Crystal record: Li2Ta2P3Cl3 (Amm2)

Li2Ta2P3Cl3 was derived from Ag2Ta2P3Cl3 (Amm2; itself made from AgTaS3 by substitution) by replacing Ag by Li.

How was it computed?
We optimised the atoms and lattice with plane-wave PBE in VASP, keeping the symmetry. For comparison we relaxed it with the machine-learned potential MACE-MPA-0.

Computing times, on virtual CPUs of a shared server
Method | k-points | One run
PBE (VASP) | 10×10×4 | 2.3 min on 4 CPUs
MACE-MPA-0 | n/a | under 1 s on 1 CPU
One run is the wall time to compute the 10-atom cell from scratch, at fixed geometry with those k-points, plus any analysis of its bands, orbitals and charges, which differs between methods.

A machine-learned potential finds that this structure, once disturbed, distorts and gains at least 31 meV per atom. The density of states is a broadened average over interpolated bands, and can be 20% or more from the value at the Fermi level itself. The formation energy's elemental references include orthorhombic P.

What does the calculation predict?
Property | PBE | MACE-MPA-0
Formation energy (eV/atom) | −0.592 | −0.645
Volume per atom (Å³) | 18.67 | 18.47
Bulk modulus (GPa) | n/a | 51
Density of states at E_F (states/eV per atom) | 0.37 | n/a

It has no band gap in PBE, and the states at the Fermi level are mainly P p and Ta d.

What is known of its stability?
At 0 K, MACE-MPA-0 finds it unstable, with imaginary vibration in a supercell of 80 atoms (down to 26i cm⁻¹).

Where are the atoms?
{"space_group": "Amm2 (No. 38)", "abc_angstrom": [8.146, 3.27, 14.02], "angles": [90, 90, 90], "sites": [["P", "4c", 0.3102, 0, 0.3371], ["P", "2b", 0.5, 0, 0.111], ["Cl", "4c", 0.1726, 0, 0.667], ["Cl", "2a", 0, 0, 0.9127], ["Li", "4c", 0.3107, 0, 0.9723], ["Ta", "2b", 0.5, 0, 0.75], ["Ta", "2a", 0, 0, 0.2733]]}